Relaxed structures: Pb5SSe3Te

A uniaxial stress strained Pb5SSe3Te along [001]. Positive strain is tensile. The atoms and the rest of the lattice relaxed, so that the only stress is the imposed one.

Pb5SSe3Te (I4mm), relaxed in LDA (VASP):
{"group": "I4mm", "cell": {"a": 4.307, "c": 30.466}, "sites": [["Pb", "2a", 0, 0, 0.1964], ["Pb", "2a", 0, 0, 0.4043], ["Pb", "2a", 0, 0, 0.6015], ["Pb", "2a", 0, 0, 0.794], ["Pb", "2a", 0, 0, 0.9985], ["S", "2a", 0, 0, 0.6991], ["Se", "2a", 0, 0, 0.1002], ["Se", "2a", 0, 0, 0.5033], ["Se", "2a", 0, 0, 0.9008], ["Te", "2a", 0, 0, 0.3019]]}

Pb5SSe3Te (I4mm), relaxed in WC (SIESTA):
{"group": "I4mm", "cell": {"a": 4.374, "c": 30.891}, "sites": [["Pb", "2a", 0, 0, 0.1968], ["Pb", "2a", 0, 0, 0.404], ["Pb", "2a", 0, 0, 0.6018], ["Pb", "2a", 0, 0, 0.7944], ["Pb", "2a", 0, 0, 0.9987], ["S", "2a", 0, 0, 0.6992], ["Se", "2a", 0, 0, 0.0999], ["Se", "2a", 0, 0, 0.5031], ["Se", "2a", 0, 0, 0.9005], ["Te", "2a", 0, 0, 0.3015]]}

Pb5SSe3Te (I4mm), -0.75% uniaxial strain along [001], relaxed in HSE06 (our DFT code):
{"group": "I4mm", "cell": {"a": 4.394, "c": 31.189}, "sites": [["Pb", "2a", 0, 0, 0.1958], ["Pb", "2a", 0, 0, 0.4036], ["Pb", "2a", 0, 0, 0.5995], ["Pb", "2a", 0, 0, 0.7906], ["Pb", "2a", 0, 0, 0.9979], ["S", "2a", 0, 0, 0.6996], ["Se", "2a", 0, 0, 0.1022], ["Se", "2a", 0, 0, 0.504], ["Se", "2a", 0, 0, 0.9041], ["Te", "2a", 0, 0, 0.3028]]}

Pb5SSe3Te (I4mm), -0.75% uniaxial strain along [001], relaxed in PBEsol (our DFT code):
{"group": "I4mm", "cell": {"a": 4.346, "c": 30.577}, "sites": [["Pb", "2a", 0, 0, 0.1965], ["Pb", "2a", 0, 0, 0.4041], ["Pb", "2a", 0, 0, 0.6014], ["Pb", "2a", 0, 0, 0.7941], ["Pb", "2a", 0, 0, 0.9985], ["S", "2a", 0, 0, 0.6993], ["Se", "2a", 0, 0, 0.1002], ["Se", "2a", 0, 0, 0.5033], ["Se", "2a", 0, 0, 0.9009], ["Te", "2a", 0, 0, 0.3018]]}

Pb5SSe3Te (I4mm), -0.75% uniaxial strain along [001], relaxed in r2SCAN (our DFT code):
{"group": "I4mm", "cell": {"a": 4.399, "c": 31.228}, "sites": [["Pb", "2a", 0, 0, 0.1957], ["Pb", "2a", 0, 0, 0.4038], ["Pb", "2a", 0, 0, 0.5996], ["Pb", "2a", 0, 0, 0.7906], ["Pb", "2a", 0, 0, 0.9979], ["S", "2a", 0, 0, 0.6994], ["Se", "2a", 0, 0, 0.1022], ["Se", "2a", 0, 0, 0.504], ["Se", "2a", 0, 0, 0.904], ["Te", "2a", 0, 0, 0.3029]]}

Pb5SSe3Te (I4mm), -0.75% uniaxial strain along [001], relaxed in LDA (VASP):
{"group": "I4mm", "cell": {"a": 4.31, "c": 30.242}, "sites": [["Pb", "2a", 0, 0, 0.1965], ["Pb", "2a", 0, 0, 0.4042], ["Pb", "2a", 0, 0, 0.602], ["Pb", "2a", 0, 0, 0.7953], ["Pb", "2a", 0, 0, 0.9988], ["S", "2a", 0, 0, 0.6992], ["Se", "2a", 0, 0, 0.0996], ["Se", "2a", 0, 0, 0.5031], ["Se", "2a", 0, 0, 0.9001], ["Te", "2a", 0, 0, 0.3012]]}

Pb5SSe3Te (I4mm), -0.75% uniaxial strain along [001], relaxed in WC (SIESTA):
{"group": "I4mm", "cell": {"a": 4.377, "c": 30.658}, "sites": [["Pb", "2a", 0, 0, 0.1969], ["Pb", "2a", 0, 0, 0.404], ["Pb", "2a", 0, 0, 0.6022], ["Pb", "2a", 0, 0, 0.7956], ["Pb", "2a", 0, 0, 0.999], ["S", "2a", 0, 0, 0.6992], ["Se", "2a", 0, 0, 0.0994], ["Se", "2a", 0, 0, 0.5029], ["Se", "2a", 0, 0, 0.8999], ["Te", "2a", 0, 0, 0.3009]]}

Pb5SSe3Te (I4mm), -1.5% uniaxial strain along [001], relaxed in HSE06 (our DFT code):
{"group": "I4mm", "cell": {"a": 4.398, "c": 30.953}, "sites": [["Pb", "2a", 0, 0, 0.1961], ["Pb", "2a", 0, 0, 0.4037], ["Pb", "2a", 0, 0, 0.6003], ["Pb", "2a", 0, 0, 0.7922], ["Pb", "2a", 0, 0, 0.9981], ["S", "2a", 0, 0, 0.6997], ["Se", "2a", 0, 0, 0.1014], ["Se", "2a", 0, 0, 0.5036], ["Se", "2a", 0, 0, 0.9028], ["Te", "2a", 0, 0, 0.3021]]}

Pb5SSe3Te (I4mm), -1.5% uniaxial strain along [001], relaxed in PBEsol (our DFT code):
{"group": "I4mm", "cell": {"a": 4.349, "c": 30.346}, "sites": [["Pb", "2a", 0, 0, 0.1966], ["Pb", "2a", 0, 0, 0.4041], ["Pb", "2a", 0, 0, 0.602], ["Pb", "2a", 0, 0, 0.7954], ["Pb", "2a", 0, 0, 0.9988], ["S", "2a", 0, 0, 0.6993], ["Se", "2a", 0, 0, 0.0996], ["Se", "2a", 0, 0, 0.503], ["Se", "2a", 0, 0, 0.9001], ["Te", "2a", 0, 0, 0.3011]]}

Pb5SSe3Te (I4mm), -1.5% uniaxial strain along [001], relaxed in r2SCAN (our DFT code):
{"group": "I4mm", "cell": {"a": 4.403, "c": 30.992}, "sites": [["Pb", "2a", 0, 0, 0.1961], ["Pb", "2a", 0, 0, 0.4038], ["Pb", "2a", 0, 0, 0.6004], ["Pb", "2a", 0, 0, 0.7924], ["Pb", "2a", 0, 0, 0.9982], ["S", "2a", 0, 0, 0.6995], ["Se", "2a", 0, 0, 0.1013], ["Se", "2a", 0, 0, 0.5036], ["Se", "2a", 0, 0, 0.9027], ["Te", "2a", 0, 0, 0.3021]]}

Pb5SSe3Te (I4mm), -1.5% uniaxial strain along [001], relaxed in LDA (VASP):
{"group": "I4mm", "cell": {"a": 4.313, "c": 30.013}, "sites": [["Pb", "2a", 0, 0, 0.1966], ["Pb", "2a", 0, 0, 0.4042], ["Pb", "2a", 0, 0, 0.6023], ["Pb", "2a", 0, 0, 0.796], ["Pb", "2a", 0, 0, 0.999], ["S", "2a", 0, 0, 0.6992], ["Se", "2a", 0, 0, 0.0992], ["Se", "2a", 0, 0, 0.5029], ["Se", "2a", 0, 0, 0.8998], ["Te", "2a", 0, 0, 0.3008]]}

Pb5SSe3Te (I4mm), -1.5% uniaxial strain along [001], relaxed in WC (SIESTA):
{"group": "I4mm", "cell": {"a": 4.38, "c": 30.427}, "sites": [["Pb", "2a", 0, 0, 0.197], ["Pb", "2a", 0, 0, 0.404], ["Pb", "2a", 0, 0, 0.6025], ["Pb", "2a", 0, 0, 0.7961], ["Pb", "2a", 0, 0, 0.9991], ["S", "2a", 0, 0, 0.6992], ["Se", "2a", 0, 0, 0.0991], ["Se", "2a", 0, 0, 0.5028], ["Se", "2a", 0, 0, 0.8996], ["Te", "2a", 0, 0, 0.3006]]}

Pb5SSe3Te (I4mm), -2.25% uniaxial strain along [001], relaxed in HSE06 (our DFT code):
{"group": "I4mm", "cell": {"a": 4.401, "c": 30.718}, "sites": [["Pb", "2a", 0, 0, 0.1964], ["Pb", "2a", 0, 0, 0.4038], ["Pb", "2a", 0, 0, 0.6011], ["Pb", "2a", 0, 0, 0.7939], ["Pb", "2a", 0, 0, 0.9985], ["S", "2a", 0, 0, 0.6996], ["Se", "2a", 0, 0, 0.1006], ["Se", "2a", 0, 0, 0.5032], ["Se", "2a", 0, 0, 0.9016], ["Te", "2a", 0, 0, 0.3014]]}

Pb5SSe3Te (I4mm), -2.25% uniaxial strain along [001], relaxed in PBEsol (our DFT code):
{"group": "I4mm", "cell": {"a": 4.352, "c": 30.114}, "sites": [["Pb", "2a", 0, 0, 0.1967], ["Pb", "2a", 0, 0, 0.4041], ["Pb", "2a", 0, 0, 0.6023], ["Pb", "2a", 0, 0, 0.7961], ["Pb", "2a", 0, 0, 0.999], ["S", "2a", 0, 0, 0.6993], ["Se", "2a", 0, 0, 0.0992], ["Se", "2a", 0, 0, 0.5029], ["Se", "2a", 0, 0, 0.8998], ["Te", "2a", 0, 0, 0.3007]]}

Pb5SSe3Te (I4mm), -2.25% uniaxial strain along [001], relaxed in r2SCAN (our DFT code):
{"group": "I4mm", "cell": {"a": 4.406, "c": 30.756}, "sites": [["Pb", "2a", 0, 0, 0.1963], ["Pb", "2a", 0, 0, 0.4039], ["Pb", "2a", 0, 0, 0.6012], ["Pb", "2a", 0, 0, 0.7939], ["Pb", "2a", 0, 0, 0.9985], ["S", "2a", 0, 0, 0.6994], ["Se", "2a", 0, 0, 0.1005], ["Se", "2a", 0, 0, 0.5032], ["Se", "2a", 0, 0, 0.9016], ["Te", "2a", 0, 0, 0.3013]]}

Pb5SSe3Te (I4mm), -2.25% uniaxial strain along [001], relaxed in LDA (VASP):
{"group": "I4mm", "cell": {"a": 4.315, "c": 29.785}, "sites": [["Pb", "2a", 0, 0, 0.1966], ["Pb", "2a", 0, 0, 0.4043], ["Pb", "2a", 0, 0, 0.6025], ["Pb", "2a", 0, 0, 0.7964], ["Pb", "2a", 0, 0, 0.9991], ["S", "2a", 0, 0, 0.6993], ["Se", "2a", 0, 0, 0.0989], ["Se", "2a", 0, 0, 0.5029], ["Se", "2a", 0, 0, 0.8995], ["Te", "2a", 0, 0, 0.3005]]}

Pb5SSe3Te (I4mm), -2.25% uniaxial strain along [001], relaxed in WC (SIESTA):
{"group": "I4mm", "cell": {"a": 4.382, "c": 30.195}, "sites": [["Pb", "2a", 0, 0, 0.197], ["Pb", "2a", 0, 0, 0.404], ["Pb", "2a", 0, 0, 0.6026], ["Pb", "2a", 0, 0, 0.7963], ["Pb", "2a", 0, 0, 0.9992], ["S", "2a", 0, 0, 0.6993], ["Se", "2a", 0, 0, 0.0989], ["Se", "2a", 0, 0, 0.5028], ["Se", "2a", 0, 0, 0.8994], ["Te", "2a", 0, 0, 0.3005]]}

Pb5SSe3Te (I4mm), -2.25% uniaxial strain along [001], other dimensions held, relaxed in HSE06 (our DFT code):
{"group": "I4mm", "cell": {"a": 4.39, "c": 30.718}, "sites": [["Pb", "2a", 0, 0, 0.1964], ["Pb", "2a", 0, 0, 0.4038], ["Pb", "2a", 0, 0, 0.6011], ["Pb", "2a", 0, 0, 0.7939], ["Pb", "2a", 0, 0, 0.9985], ["S", "2a", 0, 0, 0.6995], ["Se", "2a", 0, 0, 0.1006], ["Se", "2a", 0, 0, 0.5032], ["Se", "2a", 0, 0, 0.9016], ["Te", "2a", 0, 0, 0.3014]]}

Pb5SSe3Te (I4mm), -2.25% uniaxial strain along [001], other dimensions held, relaxed in PBEsol (our DFT code):
{"group": "I4mm", "cell": {"a": 4.341, "c": 30.114}, "sites": [["Pb", "2a", 0, 0, 0.1967], ["Pb", "2a", 0, 0, 0.4041], ["Pb", "2a", 0, 0, 0.6022], ["Pb", "2a", 0, 0, 0.7959], ["Pb", "2a", 0, 0, 0.999], ["S", "2a", 0, 0, 0.6993], ["Se", "2a", 0, 0, 0.0992], ["Se", "2a", 0, 0, 0.503], ["Se", "2a", 0, 0, 0.8998], ["Te", "2a", 0, 0, 0.3009]]}

Pb5SSe3Te (I4mm), -2.25% uniaxial strain along [001], other dimensions held, relaxed in r2SCAN (our DFT code):
{"group": "I4mm", "cell": {"a": 4.394, "c": 30.756}, "sites": [["Pb", "2a", 0, 0, 0.1963], ["Pb", "2a", 0, 0, 0.4039], ["Pb", "2a", 0, 0, 0.6012], ["Pb", "2a", 0, 0, 0.7939], ["Pb", "2a", 0, 0, 0.9985], ["S", "2a", 0, 0, 0.6994], ["Se", "2a", 0, 0, 0.1005], ["Se", "2a", 0, 0, 0.5032], ["Se", "2a", 0, 0, 0.9016], ["Te", "2a", 0, 0, 0.3014]]}

Pb5SSe3Te (I4mm), -2.25% uniaxial strain along [001], other dimensions held, relaxed in LDA (VASP):
{"group": "I4mm", "cell": {"a": 4.307, "c": 29.785}, "sites": [["Pb", "2a", 0, 0, 0.1966], ["Pb", "2a", 0, 0, 0.4043], ["Pb", "2a", 0, 0, 0.6025], ["Pb", "2a", 0, 0, 0.7964], ["Pb", "2a", 0, 0, 0.9991], ["S", "2a", 0, 0, 0.6993], ["Se", "2a", 0, 0, 0.0989], ["Se", "2a", 0, 0, 0.5029], ["Se", "2a", 0, 0, 0.8994], ["Te", "2a", 0, 0, 0.3006]]}

Pb5SSe3Te (I4mm), -2.25% uniaxial strain along [001], other dimensions held, relaxed in WC (SIESTA):
{"group": "I4mm", "cell": {"a": 4.374, "c": 30.195}, "sites": [["Pb", "2a", 0, 0, 0.197], ["Pb", "2a", 0, 0, 0.404], ["Pb", "2a", 0, 0, 0.6026], ["Pb", "2a", 0, 0, 0.7963], ["Pb", "2a", 0, 0, 0.9992], ["S", "2a", 0, 0, 0.6993], ["Se", "2a", 0, 0, 0.0989], ["Se", "2a", 0, 0, 0.5029], ["Se", "2a", 0, 0, 0.8993], ["Te", "2a", 0, 0, 0.3005]]}
